InCrF5 (Cmcm)

The starting structure is that of MnAlF5 (Cmcm), with Mn replaced by Cr, and Al replaced by In.

VASP relaxed the atoms and the lattice in PBE+U, with PBE PAW potentials (F, Cr_pv, In_d), a 520 eV cutoff, Gaussian smearing of 0.05 eV, U = 3.7 eV on Cr d and 4×3×2 k-points along the computed cell's own vectors. r2SCAN was run once at that geometry, with no U, from the same starting spins. Its potential for Cr has the 3p shell in the core. The spins are collinear and spin–orbit coupling is left out, so no moment has an orbital part. An atom's moment is the part within a sphere round it, so the atoms' moments needn't add up to the cell's. In a test, such moments on V to Ni lay typically 0.2 to 0.4 μB from measured ordered moments. In a test, a search of spin orders like the one below ended with antiparallel spins for three in four known antiferromagnets, and with parallel ones for seven in eight ferromagnets.

Computing times, on virtual CPUs of a shared Intel Xeon server
Method | k-points | Work | Runs | Total CPU time
PBE+U (VASP) | 4×3×2 | 1 cell of 28 atoms, relaxed | 8 | 8.6 h
r2SCAN (VASP) | 4×3×2 | 1 cell of 28 atoms, fixed geometry | 1 | 2.6 h
A total includes any relaxation, mostly from another method's geometry, and further runs for band edges, spin states, other properties or references, whose cells and meshes can differ.

A machine-learned potential finds that the relaxed structure, once disturbed, distorts and gains about 39 meV per atom or more. The PBE+U formation energy is against the pure elements, each relaxed by the same method but with no U on Cr. It includes the fitted corrections of Wang et al. (2021) that the Materials Project uses: −0.462 eV for each F and −1.999 eV for each Cr. In a test on known compounds, such values lay typically 0.05 eV per atom from measured enthalpies, and over 0.18 in one case of ten. It doesn't show whether the crystal is stable against other compounds.

Property | Method and value
Net spin moment of the 28-atom cell | PBE+U gives 0.00 μB, r2SCAN gives 0.00 μB
Formation energy | PBE+U gives −2.778 eV/atom
Volume | PBE+U gives 15.81 Å³ per atom

In PBE+U the state given has antiparallel spins that cancel, and a gap at the computed k-points. Its spins started with sizes of 4 μB on Cr. The cell was doubled to hold this order. The crystal was first relaxed from a start with parallel spins, and two other patterns of signs were then tried at that geometry. The lower lay 2 meV per atom of Cr below the first state, so it was relaxed in its turn and is the one given. The first had parallel spins, with a net moment of 16.00 μB for this cell. So small a difference leaves the true order open. The relaxation kept the symmetry of the atoms and their starting spins. Any distortions of under 0.02 Å were then averaged out.

The crystal is orthorhombic (Cmcm). Its 28-atom cell in fractional coordinates:
a, b, c = 5.693, 8.086, 10.248 Å; α, β, γ = 90°, 90°, 110.23°
F 0.5095 0.1635 0.75
F 0.9905 0.3365 0.25
F 0.8966 0.0345 0.0989
F 0.6034 0.4655 0.9011
F 0.4809 0.173 0.3908
F 0.0191 0.327 0.6092
F 0.0191 0.327 0.8908
F 0.4809 0.173 0.1092
F 0.8966 0.0345 0.4011
F 0.6034 0.4655 0.5989
F 0.0095 0.6635 0.75
F 0.4905 0.8365 0.25
F 0.3966 0.5345 0.0989
F 0.1034 0.9655 0.9011
F 0.9809 0.673 0.3908
F 0.5191 0.827 0.6092
F 0.5191 0.827 0.8908
F 0.9809 0.673 0.1092
F 0.3966 0.5345 0.4011
F 0.1034 0.9655 0.5989
Cr 0.25 0.25 0
Cr 0.25 0.25 0.5
Cr 0.75 0.75 0
Cr 0.75 0.75 0.5
In 0.8062 0.3979 0.75
In 0.6938 0.1021 0.25
In 0.3062 0.8979 0.75
In 0.1938 0.6021 0.25

Spin moments in μB, in the same order of atoms:
PBE+U: 0.00 0.00 0.00 0.00 −0.01 −0.01 0.01 0.01 0.00 0.00 0.00 0.00 0.00 0.00 0.01 0.01 −0.01 −0.01 0.00 0.00 3.78 −3.78 −3.78 3.78 0.00 0.00 0.00 0.00
r2SCAN: 0.00 0.00 0.00 0.00 −0.01 −0.01 0.01 0.01 0.00 0.00 0.00 0.00 0.00 0.00 0.01 0.01 −0.01 −0.01 0.00 0.00 3.78 −3.78 −3.78 3.78 0.00 0.00 0.00 0.00